Relaxed structures: MgI2O6

Shear strain was applied to MgI2O6 between [010] and [001]. The strain is the decrease of the right angle between them, in hundredths of a radian. Indices refer to the conventional cell of the ordered crystal (P21). Only the atoms relaxed in the strained cells.

MgI2O6 (P21), +2.25% shear strain between [010] and [001], relaxed in PBE (VASP):
18
Lattice="-0.0004 -0.0333 5.5434 5.4242 0.061 0 0.1061 9.4287 0.0002" pbc="T T T"
O 3.528 7.629 0.154
O 3.861 3.802 0.315
O 3.813 0.822 0.882
I 0.207 5.683 1.244
I 2.783 8.865 1.293
Mg 5.002 2.446 1.496
O 0.743 4.074 1.933
O 1.21 6.841 2.255
O 0.784 1.128 2.684
O 3.566 8.296 2.856
O 3.882 2.606 3.292
O 3.461 5.353 3.605
Mg 2.35 7.046 4.045
I 5.386 0.644 4.237
I 2.878 3.769 4.306
O 1.169 8.611 4.677
O 1.202 5.654 5.238
O 0.724 1.803 5.38

MgI2O6 (P21), +4.5% shear strain between [010] and [001], relaxed in PBE (VASP):
18
Lattice="-0.0008 -0.0333 5.5434 5.4242 0.122 0 0.2122 9.4287 0.0002" pbc="T T T"
O 3.627 7.663 0.149
O 3.882 3.845 0.32
O 3.833 0.856 0.889
I 0.279 5.696 1.248
I 2.892 8.908 1.285
Mg 5.026 2.509 1.496
O 0.794 4.075 1.929
O 1.282 6.85 2.258
O 0.801 1.127 2.684
O 3.654 8.325 2.852
O 3.914 2.648 3.292
O 3.517 5.383 3.604
Mg 2.436 7.078 4.041
I 5.385 0.716 4.232
I 2.908 3.813 4.309
O 1.258 8.615 4.686
O 1.278 5.671 5.242
O 0.732 1.806 5.376

MgI2O6 (P21), +6.75% shear strain between [010] and [001], relaxed in PBE (VASP):
18
Lattice="-0.0011 -0.0333 5.5434 5.4242 0.1831 0 0.3182 9.4287 0.0002" pbc="T T T"
O 3.727 7.702 0.139
O 3.904 3.886 0.327
O 3.849 0.893 0.897
I 0.35 5.708 1.252
I 2.998 8.952 1.275
Mg 5.053 2.573 1.497
O 0.847 4.076 1.924
O 1.355 6.858 2.26
O 0.818 1.125 2.686
O 3.742 8.354 2.845
O 3.947 2.692 3.293
O 3.576 5.414 3.605
Mg 2.524 7.112 4.036
I 5.383 0.785 4.229
I 2.94 3.857 4.312
O 1.343 8.615 4.695
O 1.353 5.689 5.246
O 0.741 1.805 5.374
